Hexagonal PrMnPb2 from first principles

The starting structure is that of LaGaBi2 (P6/mmm), with La replaced by Pr, Ga replaced by Mn, and Bi replaced by Pb.

Method
VASP relaxed the atoms and the lattice in PBE, with PBE PAW potentials (Mn_pv, Pr_3, Pb_d), a 520 eV cutoff, Gaussian smearing of 0.1 eV and 3×3×6 k-points along the computed cell's own vectors. The spins are collinear and spin–orbit coupling is left out, so no moment has an orbital part. An atom's moment is the part within a sphere round it, so the atoms' moments needn't add up to the cell's. In a test, such moments on V to Ni lay typically 0.2 to 0.4 μB from measured ordered moments. In a test, a search of spin orders like the one below ended with antiparallel spins for three in four known antiferromagnets, and with parallel ones for seven in eight ferromagnets.

Computing times, on virtual CPUs of a shared Intel Xeon server
Method | k-points | Work | Runs | Total CPU time
PBE (VASP) | 3×3×6 | 1 cell of 24 atoms, relaxed | 25 | 38 h
A total includes any relaxation, mostly from another method's geometry, and further runs for band edges, spin states, other properties or references, whose cells and meshes can differ.

A machine-learned potential finds that the relaxed structure, once disturbed, distorts and gains about 90 meV per atom or more. The 4f electrons of Pr are frozen in the core, as in Pr³⁺, so no computed moment includes theirs. By Hund's rules the free ion has 3.2 μB, from spin and orbit together, and a crystal's field can lower that. The PBE formation energy is against the pure elements, each relaxed by the same method, and has no fitted corrections. In a test on known compounds, such values lay typically 0.05 eV per atom from measured enthalpies, and over 0.18 in one case of ten.

Structure
The crystal is hexagonal, P-62m (No. 189), with a = 12.668 Å, c = 4.900 Å. These and the sites are of the conventional cell, and the computed one has 24 atoms.

Element | Site | Position | Spin moment in PBE, without the 4f electrons of Pr (μB)
Mn | 3g | 0, 0.8722, 1/2 | 3.10
Mn | 3g | 0, 0.2188, 1/2 | −2.74
Pr | 6k | 0.2531, 0.4511, 1/2 | 0.00
Pb | 3f | 0, 0.7383, 0 | −0.08
Pb | 3f | 0, 0.2937, 0 | 0.05
Pb | 3g | 0, 0.4612, 1/2 | 0.00
Pb | 2c | 1/3, 2/3, 0 | 0.01
Pb | 1a | 0, 0, 0 | −0.06

Results
Net spin moment of the 24-atom cell, without the 4f electrons of Pr: PBE gives 0.59 μB
Formation energy: PBE gives 0.021 eV/atom
Volume: PBE gives 28.38 Å³ per atom

In PBE the state given has antiparallel spins that don't cancel, and no gap or one of under 0.1 eV. Its spins started with sizes of 4 μB on Mn. The crystal was first relaxed from a start with parallel spins, and two other patterns of signs were then tried at that geometry. The lower lay 246 meV per atom of Mn below the first state, so it was relaxed in its turn and is the one given. The first had parallel spins, with a net moment of 19.64 μB for this cell. An order that wasn't tried may lie lower. The relaxation kept the symmetry of the atoms and their starting spins. Any distortions of under 0.02 Å were then averaged out. The crystal started in the space group P6/mmm and ended in P-62m. That change may belong to this one state at 0 K, and need not be seen in a sample.

As the formation energy is positive, the crystal is unstable against its elements in this method.